Relaxed structures: WTiC2

In WTiC2, every W atom was replaced by V or Mo. Each began in the structure of WTiC2, and the atoms and the lattice relaxed within its symmetry.

VTiC2 (P-6m2), relaxed in PBE (Quantum ESPRESSO):
{"group": "P-6m2", "cell": {"a": 3.537, "c": 4.171}, "sites": [["C", "1c", "1/3", "2/3", 0], ["C", "1f", "2/3", "1/3", 0.5], ["Ti", "1e", "2/3", "1/3", 0], ["V", "1d", "1/3", "2/3", 0.5]]}

VTiC2 (P-6m2), relaxed in r2SCAN (our DFT code):
{"group": "P-6m2", "cell": {"a": 3.525, "c": 4.163}, "sites": [["C", "1c", "1/3", "2/3", 0], ["C", "1f", "2/3", "1/3", 0.5], ["Ti", "1e", "2/3", "1/3", 0], ["V", "1d", "1/3", "2/3", 0.5]]}

MoTiC2 (P-6m2), relaxed in PBEsol (our DFT code):
{"group": "P-6m2", "cell": {"a": 3.569, "c": 4.235}, "sites": [["C", "1c", "1/3", "2/3", 0], ["C", "1f", "2/3", "1/3", 0.5], ["Mo", "1d", "1/3", "2/3", 0.5], ["Ti", "1e", "2/3", "1/3", 0]]}

MoTiC2 (P-6m2), relaxed in PBE (Quantum ESPRESSO):
{"group": "P-6m2", "cell": {"a": 3.599, "c": 4.273}, "sites": [["C", "1c", "1/3", "2/3", 0], ["C", "1f", "2/3", "1/3", 0.5], ["Mo", "1d", "1/3", "2/3", 0.5], ["Ti", "1e", "2/3", "1/3", 0]]}

MoTiC2 (P-6m2), relaxed in r2SCAN (our DFT code):
{"group": "P-6m2", "cell": {"a": 3.586, "c": 4.269}, "sites": [["C", "1c", "1/3", "2/3", 0], ["C", "1f", "2/3", "1/3", 0.5], ["Mo", "1d", "1/3", "2/3", 0.5], ["Ti", "1e", "2/3", "1/3", 0]]}
